Relaxed structures: MoVSeTe3

One point defect at a time was put into MoVSeTe3: V vacancy; Mo-on-Te antisite (site 3 of 3). The perfect cell has 24 atoms. Its lattice was held, and the atoms relaxed.

A neutral V vacancy in MoVSeTe3 (P3m1), 24-atom cell, spin-polarized, relaxed in rev-vdW-DF2 (VASP):
{"group": "P3m1", "cell": {"a": 6.98, "c": 13.61}, "sites": [["Mo", "1b", "1/3", "2/3", 0.2384], ["Mo", "3d", 0.3335, 0.1668, 0.2383], ["Se", "1a", 0, 0, 0.1215], ["Se", "3d", 0.0004, 0.5002, 0.1213], ["Te", "1a", 0, 0, 0.3742], ["Te", "1b", "1/3", "2/3", 0.6263], ["Te", "1b", "1/3", "2/3", 0.8843], ["Te", "3d", 0.0001, 0.5001, 0.3744], ["Te", "3d", 0.3374, 0.1687, 0.6258], ["Te", "3d", 0.339, 0.1695, 0.885], ["V", "3d", 0.5003, 0.0006, 0.7554]]}

A neutral Mo-on-Te antisite (site 3 of 3) in MoVSeTe3 (P3m1), 24-atom cell, spin-polarized, relaxed in rev-vdW-DF2 (VASP):
{"group": "P3m1", "cell": {"a": 6.98, "c": 13.61}, "sites": [["Mo", "1a", 0, 0, 0.3705], ["Mo", "1b", "1/3", "2/3", 0.2437], ["Mo", "3d", 0.3079, 0.154, 0.2452], ["Se", "1a", 0, 0, 0.1156], ["Se", "3d", 0.001, 0.5005, 0.1285], ["Te", "1b", "1/3", "2/3", 0.6203], ["Te", "1b", "1/3", "2/3", 0.8806], ["Te", "3d", 0.0028, 0.5014, 0.3804], ["Te", "3d", 0.3291, 0.1645, 0.6204], ["Te", "3d", 0.3352, 0.1676, 0.8809], ["V", "1a", 0, 0, 0.7533], ["V", "3d", 0.0004, 0.5002, 0.75]]}
